Relaxed structures: Ni3Si

In Ni3Si, one Si atom in 8 was replaced by Ru or Re. All runs used one cell of 32 atoms, in which the atoms and the lattice relaxed.

Ru substituting for Si in Ni3Si (Pm-3m), 1 in 8, spin-polarized, relaxed in r2SCAN:
{"group": "Pm-3m", "cell": {"a": 6.965}, "sites": [["Ni", "12i", 0, 0.2537, 0.2537], ["Ni", "12j", 0.2512, 0.2512, 0.5], ["Ru", "1a", 0, 0, 0], ["Si", "1b", 0.5, 0.5, 0.5], ["Si", "3c", 0, 0.5, 0.5], ["Si", "3d", 0, 0, 0.5]]}

Ru substituting for Si in Ni3Si (Pm-3m), 1 in 8, spin-polarized, relaxed in PBEsol:
{"group": "Pm-3m", "cell": {"a": 6.95}, "sites": [["Ni", "12i", 0, 0.2524, 0.2524], ["Ni", "12j", 0.2509, 0.2509, 0.5], ["Ru", "1a", 0, 0, 0], ["Si", "1b", 0.5, 0.5, 0.5], ["Si", "3c", 0, 0.5, 0.5], ["Si", "3d", 0, 0, 0.5]]}

Ru substituting for Si in Ni3Si (Pm-3m), 1 in 8, spin-polarized, relaxed in HSE06 (doubtful):
{"group": "Pm-3m", "cell": {"a": 7.001}, "sites": [["Ni", "12i", 0, 0.2542, 0.2542], ["Ni", "12j", 0.2511, 0.2511, 0.5], ["Ru", "1a", 0, 0, 0], ["Si", "1b", 0.5, 0.5, 0.5], ["Si", "3c", 0, 0.5, 0.5], ["Si", "3d", 0, 0, 0.5]]}

Ru substituting for Si in Ni3Si (Pm-3m), 1 in 8, spin-polarized, relaxed in HISS (doubtful):
{"group": "Pm-3m", "cell": {"a": 6.983}, "sites": [["Ni", "12i", 0, 0.2553, 0.2553], ["Ni", "12j", 0.2513, 0.2513, 0.5], ["Ru", "1a", 0, 0, 0], ["Si", "1b", 0.5, 0.5, 0.5], ["Si", "3c", 0, 0.5, 0.5], ["Si", "3d", 0, 0, 0.5]]}

Re substituting for Si in Ni3Si (Pm-3m), 1 in 8, relaxed in r2SCAN:
{"group": "Pm-3m", "cell": {"a": 6.962}, "sites": [["Ni", "12i", 0, 0.2512, 0.2512], ["Ni", "12j", 0.2507, 0.2507, 0.5], ["Re", "1a", 0, 0, 0], ["Si", "1b", 0.5, 0.5, 0.5], ["Si", "3c", 0, 0.5, 0.5], ["Si", "3d", 0, 0, 0.5]]}

Re substituting for Si in Ni3Si (Pm-3m), 1 in 8, relaxed in PBEsol:
{"group": "Pm-3m", "cell": {"a": 6.954}, "sites": [["Ni", "12i", 0, 0.2509, 0.2509], ["Ni", "12j", 0.2506, 0.2506, 0.5], ["Re", "1a", 0, 0, 0], ["Si", "1b", 0.5, 0.5, 0.5], ["Si", "3c", 0, 0.5, 0.5], ["Si", "3d", 0, 0, 0.5]]}

Re substituting for Si in Ni3Si (Pm-3m), 1 in 8, relaxed in HSE06:
{"group": "Pm-3m", "cell": {"a": 6.954}, "sites": [["Ni", "12i", 0, 0.2509, 0.2509], ["Ni", "12j", 0.2507, 0.2507, 0.5], ["Re", "1a", 0, 0, 0], ["Si", "1b", 0.5, 0.5, 0.5], ["Si", "3c", 0, 0.5, 0.5], ["Si", "3d", 0, 0, 0.5]]}

Re substituting for Si in Ni3Si (Pm-3m), 1 in 8, relaxed in HISS:
{"group": "Pm-3m", "cell": {"a": 6.915}, "sites": [["Ni", "12i", 0, 0.251, 0.251], ["Ni", "12j", 0.2507, 0.2507, 0.5], ["Re", "1a", 0, 0, 0], ["Si", "1b", 0.5, 0.5, 0.5], ["Si", "3c", 0, 0.5, 0.5], ["Si", "3d", 0, 0, 0.5]]}
